Orthorhombic Au2In from first principles

This crystal was modelled from Pd2In (Pnma) by replacing Pd by Au.

We optimised the atoms and lattice with plane-wave r2SCAN in VASP, keeping the symmetry. For comparison we relaxed it with PBEsol (Quantum ESPRESSO) and the machine-learned potential PET-OMat-S.

Computing times, on virtual CPUs of a shared Intel Xeon server
Method | k-points | One run
r2SCAN (VASP) | 6×8×4 | not given
r2SCAN (GPAW) | 6×8×4 | 5.2 min on 8 CPUs
PBEsol (Quantum ESPRESSO) | 6×8×4 | not given
PET-OMat-S | n/a | under 1 s on 1 CPU
One run is the wall time to compute the 12-atom cell from scratch, at fixed geometry with those k-points, plus any analysis of its bands, orbitals and charges, which differs between methods.

An atom moved by 1.0 Å as the cell relaxed, so its bonds may not be those that it was built with. The density of states is a broadened average over interpolated bands, and can be 20% or more from the value at the Fermi level itself.

The crystal is orthorhombic, Pnma (No. 62), with a = 5.711 Å, b = 4.436 Å, c = 9.281 Å. Its sites are Au 4c (0.240, 3/4, 0.304), 4c (0.163, 1/4, 0.493); In 4c (0.113, 1/4, 0.134).

At 0 K, PET-OMat-S finds no imaginary vibration in a supercell of 48 atoms.

Property | Method and value
Formation energy (eV/atom) | r2SCAN gives −0.186, PBEsol gives −0.174, PET-OMat-S gives −0.175
Volume per atom (Å³) | r2SCAN gives 19.59, PBEsol gives 18.79, PET-OMat-S gives 19.94
Bulk modulus (GPa) | PET-OMat-S gives 68
Density of states within 0.4 eV of E_F (states/eV per atom) | r2SCAN gives 0.27, PBEsol gives 0.28

It has no band gap in r2SCAN.